Relaxed structures: TlGaTe2

A uniaxial stress strained a sheet of TlGaTe2 in its plane, at right angles to a shortest lattice vector. Positive strain is tensile. The atoms and the rest of the lattice relaxed, so that the only stress is the imposed one.

A sheet of TlGaTe2, -1.5% uniaxial strain in its plane, at right angles to a shortest lattice vector, relaxed in PBEsol (GPAW):
4
Lattice="0 4.2085 0 -3.5759 -2.1042 0 0 0 18.5391" pbc="T T F"
Te -1.2 2.104 6.603
Tl -2.371 0 8.123
Ga -2.38 0 10.729
Te -1.2 2.104 11.955

A sheet of TlGaTe2, -0.75% uniaxial strain in its plane, at right angles to a shortest lattice vector, relaxed in PBEsol (GPAW):
4
Lattice="0 4.1999 0 -3.6031 -2.1 0 0 0 18.5391" pbc="T T F"
Te -1.205 2.1 6.609
Tl -2.396 0 8.122
Ga -2.4 0 10.729
Te -1.205 2.1 11.95

A sheet of TlGaTe2, +0.75% uniaxial strain in its plane, at right angles to a shortest lattice vector, relaxed in PBEsol (GPAW):
4
Lattice="0 4.1847 0 -3.6576 -2.0923 0 0 0 18.5391" pbc="T T F"
Te -1.215 2.092 6.621
Tl -2.444 0 8.12
Ga -2.44 0 10.729
Te -1.215 2.092 11.939

A sheet of TlGaTe2, +1.5% uniaxial strain in its plane, at right angles to a shortest lattice vector, relaxed in PBEsol (GPAW):
4
Lattice="0 4.178 0 -3.6848 -2.089 0 0 0 18.5391" pbc="T T F"
Te -1.22 2.089 6.628
Tl -2.468 0 8.12
Ga -2.46 0 10.729
Te -1.221 2.089 11.933

A sheet of TlGaTe2, +1.5% uniaxial strain in its plane, at right angles to a shortest lattice vector, other dimensions held, relaxed in PBEsol (GPAW):
4
Lattice="0 4.192 0 -3.6848 -2.096 0 0 0 18.5391" pbc="T T F"
Te -1.222 2.096 6.631
Tl -2.466 0 8.119
Ga -2.459 0 10.729
Te -1.222 2.096 11.93
